Relaxed structures: HfTa

Biaxial strain was applied to HfTa in the (001) plane. Positive strain is tensile. The atoms and the rest of the lattice relaxed, so that the only stress is the imposed one.

HfTa (Pm-3m), relaxed in PBEsol (our DFT code):
{"group": "Pm-3m", "cell": {"a": 3.378}, "sites": [["Hf", "1a", 0, 0, 0], ["Ta", "1b", 0.5, 0.5, 0.5]]}

HfTa (Pm-3m), relaxed in LDA (Quantum ESPRESSO):
{"group": "Pm-3m", "cell": {"a": 3.344}, "sites": [["Hf", "1a", 0, 0, 0], ["Ta", "1b", 0.5, 0.5, 0.5]]}

HfTa (Pm-3m), relaxed in r2SCAN-L (VASP):
{"group": "Pm-3m", "cell": {"a": 3.42}, "sites": [["Hf", "1a", 0, 0, 0], ["Ta", "1b", 0.5, 0.5, 0.5]]}

HfTa (Pm-3m), relaxed in r2SCAN (GPAW):
{"group": "Pm-3m", "cell": {"a": 3.418}, "sites": [["Hf", "1a", 0, 0, 0], ["Ta", "1b", 0.5, 0.5, 0.5]]}

HfTa (Pm-3m), relaxed in HSEsol (our DFT code):
{"group": "Pm-3m", "cell": {"a": 3.389}, "sites": [["Hf", "1a", 0, 0, 0], ["Ta", "1b", 0.5, 0.5, 0.5]]}

HfTa (Pm-3m), -0.75% biaxial strain in the (001) plane, relaxed in PBEsol (our DFT code):
{"group": "P4/mmm", "cell": {"a": 3.353, "c": 3.428}, "sites": [["Hf", "1a", 0, 0, 0], ["Ta", "1d", 0.5, 0.5, 0.5]]}

HfTa (Pm-3m), -0.75% biaxial strain in the (001) plane, relaxed in r2SCAN-L (VASP):
{"group": "P4/mmm", "cell": {"a": 3.394, "c": 3.483}, "sites": [["Hf", "1a", 0, 0, 0], ["Ta", "1d", 0.5, 0.5, 0.5]]}

HfTa (Pm-3m), -0.75% biaxial strain in the (001) plane, relaxed in r2SCAN (GPAW):
{"group": "P4/mmm", "cell": {"a": 3.393, "c": 3.482}, "sites": [["Hf", "1a", 0, 0, 0], ["Ta", "1d", 0.5, 0.5, 0.5]]}

HfTa (Pm-3m), -0.75% biaxial strain in the (001) plane, relaxed in HSEsol (our DFT code):
{"group": "P4/mmm", "cell": {"a": 3.363, "c": 3.465}, "sites": [["Hf", "1a", 0, 0, 0], ["Ta", "1d", 0.5, 0.5, 0.5]]}

HfTa (Pm-3m), -0.75% biaxial strain in the (001) plane, relaxed in HSE06 (our DFT code):
{"group": "P4/mmm", "cell": {"a": 3.397, "c": 3.524}, "sites": [["Hf", "1a", 0, 0, 0], ["Ta", "1d", 0.5, 0.5, 0.5]]}

HfTa (Pm-3m), -0.75% biaxial strain in the (001) plane, relaxed in LDA (SIESTA):
{"group": "P4/mmm", "cell": {"a": 3.312, "c": 3.375}, "sites": [["Hf", "1a", 0, 0, 0], ["Ta", "1d", 0.5, 0.5, 0.5]]}

HfTa (Pm-3m), -1.5% biaxial strain in the (001) plane, relaxed in PBEsol (our DFT code):
{"group": "P4/mmm", "cell": {"a": 3.328, "c": 3.477}, "sites": [["Hf", "1a", 0, 0, 0], ["Ta", "1d", 0.5, 0.5, 0.5]]}

HfTa (Pm-3m), -1.5% biaxial strain in the (001) plane, relaxed in r2SCAN-L (VASP):
{"group": "P4/mmm", "cell": {"a": 3.368, "c": 3.525}, "sites": [["Hf", "1a", 0, 0, 0], ["Ta", "1d", 0.5, 0.5, 0.5]]}

HfTa (Pm-3m), -1.5% biaxial strain in the (001) plane, relaxed in r2SCAN (GPAW):
{"group": "P4/mmm", "cell": {"a": 3.367, "c": 3.52}, "sites": [["Hf", "1a", 0, 0, 0], ["Ta", "1d", 0.5, 0.5, 0.5]]}

HfTa (Pm-3m), -1.5% biaxial strain in the (001) plane, relaxed in HSEsol (our DFT code):
{"group": "P4/mmm", "cell": {"a": 3.338, "c": 3.518}, "sites": [["Hf", "1a", 0, 0, 0], ["Ta", "1d", 0.5, 0.5, 0.5]]}

HfTa (Pm-3m), -1.5% biaxial strain in the (001) plane, relaxed in HSE06 (our DFT code):
{"group": "P4/mmm", "cell": {"a": 3.372, "c": 3.58}, "sites": [["Hf", "1a", 0, 0, 0], ["Ta", "1d", 0.5, 0.5, 0.5]]}

HfTa (Pm-3m), -1.5% biaxial strain in the (001) plane, relaxed in LDA (SIESTA):
{"group": "P4/mmm", "cell": {"a": 3.287, "c": 3.421}, "sites": [["Hf", "1a", 0, 0, 0], ["Ta", "1d", 0.5, 0.5, 0.5]]}

HfTa (Pm-3m), -2.25% biaxial strain in the (001) plane, relaxed in PBEsol (our DFT code):
{"group": "P4/mmm", "cell": {"a": 3.302, "c": 3.52}, "sites": [["Hf", "1a", 0, 0, 0], ["Ta", "1d", 0.5, 0.5, 0.5]]}

HfTa (Pm-3m), -2.25% biaxial strain in the (001) plane, relaxed in LDA (Quantum ESPRESSO):
{"group": "P4/mmm", "cell": {"a": 3.269, "c": 3.485}, "sites": [["Hf", "1a", 0, 0, 0], ["Ta", "1d", 0.5, 0.5, 0.5]]}

HfTa (Pm-3m), -2.25% biaxial strain in the (001) plane, relaxed in r2SCAN-L (VASP):
{"group": "P4/mmm", "cell": {"a": 3.343, "c": 3.566}, "sites": [["Hf", "1a", 0, 0, 0], ["Ta", "1d", 0.5, 0.5, 0.5]]}

HfTa (Pm-3m), -2.25% biaxial strain in the (001) plane, relaxed in r2SCAN (GPAW):
{"group": "P4/mmm", "cell": {"a": 3.341, "c": 3.561}, "sites": [["Hf", "1a", 0, 0, 0], ["Ta", "1d", 0.5, 0.5, 0.5]]}

HfTa (Pm-3m), -2.25% biaxial strain in the (001) plane, relaxed in HSEsol (our DFT code):
{"group": "P4/mmm", "cell": {"a": 3.312, "c": 3.628}, "sites": [["Hf", "1a", 0, 0, 0], ["Ta", "1d", 0.5, 0.5, 0.5]]}

HfTa (Pm-3m), -2.25% biaxial strain in the (001) plane, relaxed in HSE06 (our DFT code):
{"group": "P4/mmm", "cell": {"a": 3.346, "c": 3.653}, "sites": [["Hf", "1a", 0, 0, 0], ["Ta", "1d", 0.5, 0.5, 0.5]]}

HfTa (Pm-3m), -2.25% biaxial strain in the (001) plane, other dimensions held, relaxed in PBEsol (our DFT code):
{"group": "P4/mmm", "cell": {"a": 3.302, "c": 3.378}, "sites": [["Hf", "1a", 0, 0, 0], ["Ta", "1d", 0.5, 0.5, 0.5]]}

HfTa (Pm-3m), -2.25% biaxial strain in the (001) plane, other dimensions held, relaxed in r2SCAN-L (VASP):
{"group": "P4/mmm", "cell": {"a": 3.343, "c": 3.42}, "sites": [["Hf", "1a", 0, 0, 0], ["Ta", "1d", 0.5, 0.5, 0.5]]}

HfTa (Pm-3m), -2.25% biaxial strain in the (001) plane, other dimensions held, relaxed in r2SCAN (GPAW):
{"group": "P4/mmm", "cell": {"a": 3.341, "c": 3.418}, "sites": [["Hf", "1a", 0, 0, 0], ["Ta", "1d", 0.5, 0.5, 0.5]]}

HfTa (Pm-3m), -2.25% biaxial strain in the (001) plane, other dimensions held, relaxed in HSEsol (our DFT code):
{"group": "P4/mmm", "cell": {"a": 3.312, "c": 3.389}, "sites": [["Hf", "1a", 0, 0, 0], ["Ta", "1d", 0.5, 0.5, 0.5]]}

HfTa (Pm-3m), -2.25% biaxial strain in the (001) plane, other dimensions held, relaxed in HSE06 (our DFT code):
{"group": "P4/mmm", "cell": {"a": 3.346, "c": 3.423}, "sites": [["Hf", "1a", 0, 0, 0], ["Ta", "1d", 0.5, 0.5, 0.5]]}

HfTa (Pm-3m), -2.25% biaxial strain in the (001) plane, other dimensions held, relaxed in LDA (SIESTA):
{"group": "P4/mmm", "cell": {"a": 3.262, "c": 3.337}, "sites": [["Hf", "1a", 0, 0, 0], ["Ta", "1d", 0.5, 0.5, 0.5]]}
